Crystal record: Sb4N3F3 (C2/m)

Sb4N3F3 was built from Bi4N3Cl3 (C2; itself made from Au2O3 by substitution) by replacing Cl by F, then replacing Bi by Sb.

How was it computed?
The geometry is from PBEsol (GPAW, 850 eV cutoff) under symmetry constraints. Single-point runs followed with r2SCAN (VASP). Values from the machine-learned potential SevenNet-0 follow a separate relaxation.

Computing times, on virtual CPUs of a shared server
Method | k-points | One run
PBEsol (GPAW) | 9×9×4 | 7.4 min on 8 CPUs
r2SCAN (VASP) | 9×9×4 | not given
SevenNet-0 | n/a | under 1 s on 1 CPU
One run is the wall time to compute the 10-atom cell from scratch, at fixed geometry with those k-points, plus any analysis of its bands, orbitals and charges, which differs between methods.

An atom moved by 1.0 Å as the cell relaxed, so its bonds may not be those that it was built with. A machine-learned potential finds that this structure, once disturbed, distorts and gains at least 175 meV per atom.

What does the calculation predict?
Property | Method and value
Band gap (eV) | PBEsol gives 0.18, r2SCAN gives 0.48
Formation energy (eV/atom) | PBEsol gives −0.580, SevenNet-0 gives −0.568
Volume per atom (Å³) | PBEsol gives 15.13, SevenNet-0 gives 16.44

What is known of its stability?
At 0 K, SevenNet-0 finds it unstable, with imaginary vibration at the zone centre (down to 220i cm⁻¹).

Where are the atoms?
Monoclinic, C2/m (No. 12), with a = 12.582 Å, b = 3.489 Å, c = 9.329 Å, β = 132.3°
N 2a (0, 0, 0), 4i (0.3012, 0, 0.646)
F 2c (0, 0, 1/2), 4i (0.3082, 0, 0.245)
Sb 4i (0.6654, 0, 0.103), 4i (0.0891, 0, 0.350)